Computed properties of Ag2HgSnS3Se (P1)

This crystal was built from Ag2HgSnS3Se (Cm) by rearranging the Ag and Sn atoms into a pattern of space group P1.

Structure relaxed by r2SCAN in the program VASP. Also run on that structure: the hybrid HSE06 (VASP). Relaxed separately: PBEsol (VASP).

Computing times, on virtual CPUs of a shared Intel Xeon server
Method | k-points | One run
r2SCAN (VASP) | 5×5×4 | not given
PBEsol (VASP) | 5×5×4 | not given
r2SCAN+D3(BJ) (GPAW) | 5×5×4 | 3.9 min on 8 CPUs
SCAN+rVV10 (VASP) | 5×5×4 | not given
HSE06 (VASP) | 3×3×2 | not given
r2SCANh (VASP) | 3×3×2 | not given
One run is the wall time to compute the 8-atom cell from scratch, at fixed geometry with those k-points, plus any analysis of its bands, orbitals and charges, which differs between methods.

Spin-orbit coupling is left out of the properties listed below, though the crystal holds Hg. The formation energy's elemental references include the S8 molecule. Optical values are for the mean permittivity over polarisations, from direct transitions, broadened by 0.1 eV or more, and lack excitons, local fields and phonons. They have a k-mesh of their own (8×8×6), which can leave them a few per cent off. For HSE06 they come from the transitions of r2SCAN, all moved by the difference between the direct gaps, which can jump by a few tenths of an eV where that gap changes its k-point or its bands. The onset of absorption is not the band gap. In tests on known crystals, it was typically 23% too low in PBEsol and 8% too low in r2SCAN, but 9% too high with the hybrid HSE06. In tests on transparent crystals, the index at 589 nm was typically 11% too high in PBEsol and 6% too high in r2SCAN, and 3 or 4% off with the hybrid HSE06.

The crystal is triclinic (P1). Its primitive cell in JSON:
{"lattice_angstrom": [[4.162, -4.1881, -0.0045], [-4.2179, -4.2441, 0.0353], [-0.0384, -4.1939, -5.7735]], "species": ["S", "S", "S", "Se", "Ag", "Ag", "Sn", "Hg"], "fractional": [[0.1301, 0.1358, 0.7512], [0.3628, 0.8951, 0.2355], [0.8899, 0.3731, 0.2287], [0.6323, 0.6118, 0.7476], [0.7538, 0.766, 0.0055], [0.0284, 0.4952, 0.4684], [0.2479, 0.2519, 0.9916], [0.501, 0.0033, 0.493]]}

Property | Method and value
Band gap (eV) | r2SCAN gives 0.33, HSE06 gives 1.00, PBEsol gives 0.00
Formation energy (eV/atom) | r2SCAN gives −0.305, PBEsol gives −0.231
Volume per atom (Å³) | r2SCAN gives 25.56, PBEsol gives 24.77
Onset of strong absorption (10 per μm), in eV | r2SCAN gives 1.84, HSE06 gives 2.18
Reflectance at 589 nm (%) | r2SCAN gives 29.0, HSE06 gives 24.9, PBEsol gives 28.3

In r2SCAN the valence edge is mainly S p and Ag d.

At 0 K, the machine-learned potential PET-OMat-S+D3(BJ) finds no imaginary vibration in a supercell of 64 atoms.